Relaxed structures: PtSi

The amount of Ag in PtSi was varied, by putting it in place of one Pt atom in cells of 32, 16 and 8 atoms. In each cell the atoms and the lattice relaxed.

Ag substituting for Pt in PtSi (Pnma), 6.25% Ag, relaxed in PBE (VASP):
32
Lattice="-5.668 0 -6.0015 5.6866 0 -6.0193 5.6773 -7.2592 -0.0089" pbc="T T T"
Pt 0.039 -0.922 -10.881
Pt 2.884 -4.516 -10.139
Si 6.646 -6.352 -9.585
Si 1.037 -2.709 -9.511
Si 4.688 -4.543 -8.524
Si -0.99 -0.902 -8.515
Ag 8.529 -6.352 -7.939
Pt 2.818 -6.352 -7.835
Pt 2.821 -2.651 -7.848
Pt 5.709 -6.352 -7.205
Pt -0.021 -2.705 -7.167
Pt 5.656 -2.739 -7.175
Si 1.834 -4.515 -6.528
Si 7.484 -4.526 -6.46
Si -3.843 -0.929 -6.519
Si 1.807 -0.918 -6.451
Si 3.869 -6.352 -5.537
Si 9.549 -6.352 -5.48
Si -1.82 -2.726 -5.509
Si 3.857 -2.718 -5.518
Pt 0.03 -4.522 -4.871
Pt 5.702 -4.539 -4.841
Pt 0.025 -0.906 -4.832
Pt 2.877 -4.551 -4.201
Pt -2.8 -0.894 -4.192
Pt 2.875 -0.928 -4.129
Si 6.693 -6.352 -3.489
Si 1.028 -2.736 -3.501
Si 4.709 -4.49 -2.534
Si -0.968 -0.954 -2.525
Pt 2.812 -2.794 -1.838
Pt 5.6 -6.352 -1.194

Ag substituting for Pt in PtSi (Pnma), 12.5% Ag, relaxed in PBE (VASP):
16
Lattice="-5.6962 3.6376 0.0176 5.6962 3.6376 -0.0176 0.0184 -3.6376 -6.0246" pbc="T T T"
Si -1.799 0.909 -5.523
Si 3.886 0.909 -5.501
Pt 0.019 -0.887 -4.864
Pt 0.019 2.706 -4.864
Pt -2.804 2.727 -4.159
Pt 2.892 2.729 -4.176
Si -4.701 0.909 -3.561
Si 1.027 0.909 -3.486
Si 4.735 2.674 -2.546
Si -0.961 2.782 -2.528
Ag -2.833 0.909 -1.893
Pt 2.818 0.909 -1.824
Pt -0.094 0.909 -1.175
Pt 0.054 4.547 -1.19
Si 1.792 2.684 -0.462
Si -3.904 2.772 -0.444

Ag substituting for Pt in PtSi (Pnma), 25% Ag, relaxed in PBE (VASP):
8
Lattice="0 -3.6417 0 -5.7247 0 0.0393 0.0408 0 -6.0941" pbc="T T T"
Si -1.784 -2.731 -5.537
Pt 0.004 -0.91 -4.929
Pt -2.801 -0.91 -4.175
Si -4.693 -2.731 -3.561
Si -0.903 -0.91 -2.588
Ag -2.844 -2.731 -1.861
Pt -0.029 -2.731 -1.218
Si -3.961 -0.91 -0.388
